Relaxed structures: InAl2GaPAs3

Biaxial strain was applied to InAl2GaPAs3 in the (001) plane. Positive strain is tensile. Indices refer to the conventional cell of the ordered crystal (Pm). The atoms and the rest of the lattice relaxed, so that the only stress is the imposed one.

InAl2GaPAs3 (Pm), relaxed in MS2 (GPAW):
{"group": "Pm", "cell": {"a": 5.718, "b": 4.042, "c": 8.128, "beta": 90.05}, "sites": [["Al", "1a", 0.0045, 0, 0.5071], ["Al", "1a", 0.988, 0, 0.9922], ["As", "1a", 0.2199, 0, 0.2465], ["As", "1a", 0.2561, 0, 0.7538], ["As", "1b", 0.7603, 0.5, 0.5123], ["Ga", "1b", 0.505, 0.5, 0.7558], ["In", "1b", 0.5045, 0.5, 0.2446], ["P", "1b", 0.7616, 0.5, 0.9877]]}

InAl2GaPAs3 (Pm), relaxed in PBE (CP2K):
{"group": "Pm", "cell": {"a": 5.781, "b": 4.092, "c": 8.219, "beta": 90.11}, "sites": [["Al", "1a", 0.0045, 0, 0.5079], ["Al", "1a", 0.9875, 0, 0.9919], ["As", "1a", 0.2178, 0, 0.2467], ["As", "1a", 0.256, 0, 0.7542], ["As", "1b", 0.7616, 0.5, 0.5128], ["Ga", "1b", 0.5058, 0.5, 0.7563], ["In", "1b", 0.5047, 0.5, 0.2435], ["P", "1b", 0.762, 0.5, 0.9866]]}

InAl2GaPAs3 (Pm), +0.5% biaxial strain in the (001) plane, relaxed in PBEsol (Quantum ESPRESSO):
{"group": "Pm", "cell": {"a": 5.724, "b": 4.058, "c": 8.089, "beta": 90.08}, "sites": [["Al", "1a", 0.0039, 0, 0.5078], ["Al", "1a", 0.987, 0, 0.9914], ["As", "1a", 0.2197, 0, 0.2463], ["As", "1a", 0.2584, 0, 0.754], ["As", "1b", 0.7604, 0.5, 0.513], ["Ga", "1b", 0.5054, 0.5, 0.7569], ["In", "1b", 0.504, 0.5, 0.2437], ["P", "1b", 0.7611, 0.5, 0.9869]]}

InAl2GaPAs3 (Pm), +0.5% biaxial strain in the (001) plane, relaxed in MS2 (GPAW):
{"group": "Pm", "cell": {"a": 5.747, "b": 4.063, "c": 8.103, "beta": 90.05}, "sites": [["Al", "1a", 0.0039, 0, 0.5072], ["Al", "1a", 0.9875, 0, 0.9921], ["As", "1a", 0.2207, 0, 0.2465], ["As", "1a", 0.2567, 0, 0.7538], ["As", "1b", 0.7609, 0.5, 0.5122], ["Ga", "1b", 0.5046, 0.5, 0.7559], ["In", "1b", 0.5035, 0.5, 0.2446], ["P", "1b", 0.7621, 0.5, 0.9878]]}

InAl2GaPAs3 (Pm), +0.5% biaxial strain in the (001) plane, relaxed in PBE (CP2K):
{"group": "Pm", "cell": {"a": 5.81, "b": 4.112, "c": 8.197, "beta": 90.11}, "sites": [["Al", "1a", 0.004, 0, 0.508], ["Al", "1a", 0.9871, 0, 0.9918], ["As", "1a", 0.2184, 0, 0.2467], ["As", "1a", 0.2567, 0, 0.7542], ["As", "1b", 0.7621, 0.5, 0.5127], ["Ga", "1b", 0.5059, 0.5, 0.7564], ["In", "1b", 0.5035, 0.5, 0.2436], ["P", "1b", 0.7623, 0.5, 0.9868]]}

InAl2GaPAs3 (Pm), +1% biaxial strain in the (001) plane, relaxed in PBEsol (Quantum ESPRESSO):
{"group": "Pm", "cell": {"a": 5.753, "b": 4.079, "c": 8.065, "beta": 90.08}, "sites": [["Al", "1a", 0.0034, 0, 0.5079], ["Al", "1a", 0.9865, 0, 0.9913], ["As", "1a", 0.2205, 0, 0.2463], ["As", "1a", 0.259, 0, 0.7541], ["As", "1b", 0.761, 0.5, 0.5129], ["Ga", "1b", 0.5051, 0.5, 0.7568], ["In", "1b", 0.503, 0.5, 0.2437], ["P", "1b", 0.7615, 0.5, 0.987]]}

InAl2GaPAs3 (Pm), +1% biaxial strain in the (001) plane, relaxed in MS2 (GPAW):
{"group": "Pm", "cell": {"a": 5.775, "b": 4.083, "c": 8.079, "beta": 90.05}, "sites": [["Al", "1a", 0.0033, 0, 0.5073], ["Al", "1a", 0.9871, 0, 0.9921], ["As", "1a", 0.2215, 0, 0.2465], ["As", "1a", 0.2573, 0, 0.7538], ["As", "1b", 0.7615, 0.5, 0.5122], ["Ga", "1b", 0.5043, 0.5, 0.7558], ["In", "1b", 0.5025, 0.5, 0.2446], ["P", "1b", 0.7625, 0.5, 0.9878]]}

InAl2GaPAs3 (Pm), +1% biaxial strain in the (001) plane, relaxed in PBE (CP2K):
{"group": "Pm", "cell": {"a": 5.838, "b": 4.133, "c": 8.175, "beta": 90.11}, "sites": [["Al", "1a", 0.0035, 0, 0.508], ["Al", "1a", 0.9867, 0, 0.9916], ["As", "1a", 0.219, 0, 0.2466], ["As", "1a", 0.2573, 0, 0.7542], ["As", "1b", 0.7626, 0.5, 0.5125], ["Ga", "1b", 0.5059, 0.5, 0.7564], ["In", "1b", 0.5025, 0.5, 0.2436], ["P", "1b", 0.7626, 0.5, 0.987]]}

InAl2GaPAs3 (Pm), +1.5% biaxial strain in the (001) plane, relaxed in PBEsol (Quantum ESPRESSO):
{"group": "Pm", "cell": {"a": 5.781, "b": 4.099, "c": 8.045, "beta": 90.08}, "sites": [["Al", "1a", 0.0029, 0, 0.508], ["Al", "1a", 0.9861, 0, 0.9913], ["As", "1a", 0.2212, 0, 0.2463], ["As", "1a", 0.2595, 0, 0.7541], ["As", "1b", 0.7615, 0.5, 0.5128], ["Ga", "1b", 0.5048, 0.5, 0.7568], ["In", "1b", 0.5022, 0.5, 0.2437], ["P", "1b", 0.7618, 0.5, 0.987]]}

InAl2GaPAs3 (Pm), +1.5% biaxial strain in the (001) plane, relaxed in MS2 (GPAW):
{"group": "Pm", "cell": {"a": 5.804, "b": 4.103, "c": 8.057, "beta": 90.05}, "sites": [["Al", "1a", 0.0028, 0, 0.5073], ["Al", "1a", 0.9867, 0, 0.992], ["As", "1a", 0.2222, 0, 0.2464], ["As", "1a", 0.2578, 0, 0.7538], ["As", "1b", 0.762, 0.5, 0.5121], ["Ga", "1b", 0.5041, 0.5, 0.7558], ["In", "1b", 0.5016, 0.5, 0.2446], ["P", "1b", 0.7628, 0.5, 0.9879]]}

InAl2GaPAs3 (Pm), +1.5% biaxial strain in the (001) plane, relaxed in PBE (CP2K):
{"group": "Pm", "cell": {"a": 5.867, "b": 4.153, "c": 8.154, "beta": 90.11}, "sites": [["Al", "1a", 0.003, 0, 0.5081], ["Al", "1a", 0.9863, 0, 0.9916], ["As", "1a", 0.2196, 0, 0.2466], ["As", "1a", 0.2578, 0, 0.7542], ["As", "1b", 0.763, 0.5, 0.5124], ["Ga", "1b", 0.5059, 0.5, 0.7564], ["In", "1b", 0.5015, 0.5, 0.2436], ["P", "1b", 0.7628, 0.5, 0.9871]]}

InAl2GaPAs3 (Pm), +1.5% biaxial strain in the (001) plane, other dimensions held, relaxed in PBEsol (Quantum ESPRESSO):
{"group": "Pm", "cell": {"a": 5.781, "b": 4.099, "c": 8.111, "beta": 90.08}, "sites": [["Al", "1a", 0.0034, 0, 0.5078], ["Al", "1a", 0.9867, 0, 0.9914], ["As", "1a", 0.2206, 0, 0.2464], ["As", "1a", 0.2588, 0, 0.754], ["As", "1b", 0.7609, 0.5, 0.5128], ["Ga", "1b", 0.5055, 0.5, 0.7569], ["In", "1b", 0.5028, 0.5, 0.2437], ["P", "1b", 0.7613, 0.5, 0.9871]]}

InAl2GaPAs3 (Pm), +1.5% biaxial strain in the (001) plane, other dimensions held, relaxed in MS2 (GPAW):
{"group": "Pm", "cell": {"a": 5.804, "b": 4.103, "c": 8.128, "beta": 90.06}, "sites": [["Al", "1a", 0.0034, 0, 0.5072], ["Al", "1a", 0.9873, 0, 0.9922], ["As", "1a", 0.2216, 0, 0.2465], ["As", "1a", 0.2571, 0, 0.7538], ["As", "1b", 0.7614, 0.5, 0.5121], ["Ga", "1b", 0.5047, 0.5, 0.7559], ["In", "1b", 0.5024, 0.5, 0.2446], ["P", "1b", 0.7622, 0.5, 0.9879]]}

InAl2GaPAs3 (Pm), +1.5% biaxial strain in the (001) plane, other dimensions held, relaxed in PBE (CP2K):
{"group": "Pm", "cell": {"a": 5.867, "b": 4.153, "c": 8.219, "beta": 90.11}, "sites": [["Al", "1a", 0.0035, 0, 0.5079], ["Al", "1a", 0.9868, 0, 0.9918], ["As", "1a", 0.2194, 0, 0.2467], ["As", "1a", 0.2569, 0, 0.7541], ["As", "1b", 0.7626, 0.5, 0.5125], ["Ga", "1b", 0.5058, 0.5, 0.7563], ["In", "1b", 0.5025, 0.5, 0.2436], ["P", "1b", 0.7624, 0.5, 0.987]]}
